Crystal record: HgZnSn2Sb4 (I-4)

The starting structure is a calculated one from the Open Quantum Materials Database.

How was it computed?
Structure relaxed by r2SCAN in our DFT code. Relaxed separately: PBEsol (our DFT code), the machine-learned potential PET-OMat-S and GAM (VASP).

Computing times, on virtual CPUs of a shared AMD EPYC server
Method | k-points | One run
r2SCAN (our DFT code) | 6×6×6 | 2.1 min on 1 CPU
r2SCAN (VASP) | 6×6×6 | not given
PBEsol (our DFT code) | 6×6×6 | 84 s on 1 CPU
GAM (VASP) | 6×6×6 | not given
r2SCAN+SOC (our DFT code) | 6×6×6 | 2.8 min on 2 CPUs
PET-OMat-S | n/a | under 1 s on 1 CPU
One run is the wall time to compute the 8-atom cell from scratch, at fixed geometry with those k-points, plus any analysis of its bands, orbitals and charges, which differs between methods.

GAM is a nonseparable gradient functional of the Minnesota family, made for molecules, including those with transition metals.

Where are the atoms?
{"space_group": "I-4 (No. 82)", "abc_angstrom": [6.428, 6.428, 12.853], "angles": [90, 90, 90], "sites": [["Zn", "2d", 0.5, 0, 0.25], ["Sn", "2b", 0, 0, 0.5], ["Sn", "2c", 0, 0.5, 0.25], ["Sb", "8g", 0.2605, 0.2352, 0.1292], ["Hg", "2a", 0, 0, 0]]}

Zn has 4 Sb at 2.66 Å; Sn has 4 Sb at 2.83 to 2.85 Å; Hg has 4 Sb at 2.80 Å.

What does the calculation predict?
Formation energy (eV/atom): r2SCAN gives −0.045, PBEsol gives 0.017, PET-OMat-S gives −0.003, GAM gives 0.026
Bulk modulus (GPa): PBEsol gives 45, PET-OMat-S gives 36, GAM gives 31
Shear modulus (GPa): PBEsol gives 20, PET-OMat-S gives 16, GAM gives 18

The hybrid HSE06 in our DFT code has no result, as its electronic state failed the program's own checks. The hybrid HSE06 in the program VASP has no result, as it failed a test of convergence.

What is known of its stability?
At 0 K, PBEsol finds no imaginary vibration at the zone centre.